Computed properties of Co3CuSn6 (P3m1)

This crystal was modelled from Cu2Sn3 (P63/mmc) by replacing 75% of the Cu by Co in an ordered pattern.

Method
Structure relaxed by r2SCAN in the program VASP. Relaxed separately: PBEsol (VASP) and the machine-learned potential MACE-MPA-0.

Computing times, on virtual CPUs of a shared Intel Xeon server
Method | k-points | One run
r2SCAN (VASP) | 9×9×3 | 3.8 min on 8 CPUs
PBEsol (VASP) | 9×9×3 | 2.8 min on 2 CPUs
MACE-MPA-0 | n/a | under 1 s on 1 CPU
One run is the wall time to compute the 10-atom cell from scratch, at fixed geometry with those k-points, plus any analysis of its bands, orbitals and charges, which differs between methods.

The properties listed below are for a state with no moment on Co. The density of states is a broadened average over interpolated bands, and can be 20% or more from the value at the Fermi level itself.

Properties
Property | Method and value
Formation energy (eV/atom) | r2SCAN gives 0.075, PBEsol gives −0.091, MACE-MPA-0 gives −0.031
Volume per atom (Å³) | r2SCAN gives 18.82, PBEsol gives 18.50, MACE-MPA-0 gives 19.26
Bulk modulus (GPa) | MACE-MPA-0 gives 92
Density of states within 0.4 eV of E_F (states/eV per atom) | r2SCAN gives 0.55, PBEsol gives 0.60

It has no band gap in r2SCAN, and the states at the Fermi level are mainly Co d.

Stability
At 0 K, MACE-MPA-0 finds no imaginary vibration in a supercell of 40 atoms. In r2SCAN it is unstable against its elements.

Structure
{"space_group": "P3m1 (No. 156)", "abc_angstrom": [4.146, 4.146, 12.637], "angles": [90, 90, 120], "sites": [["Co", "1b", 0.3333, 0.6667, 0.1506], ["Co", "1c", 0.6667, 0.3333, 0.8537], ["Cu", "1c", 0.6667, 0.3333, 0.6552], ["Co", "1b", 0.3333, 0.6667, 0.3465], ["Sn", "1a", 0, 0, 0.2455], ["Sn", "1a", 0, 0, 0.7667], ["Sn", "1b", 0.3333, 0.6667, 0.5605], ["Sn", "1c", 0.6667, 0.3333, 0.4158], ["Sn", "1c", 0.6667, 0.3333, 0.0721], ["Sn", "1b", 0.3333, 0.6667, 0.9335]]}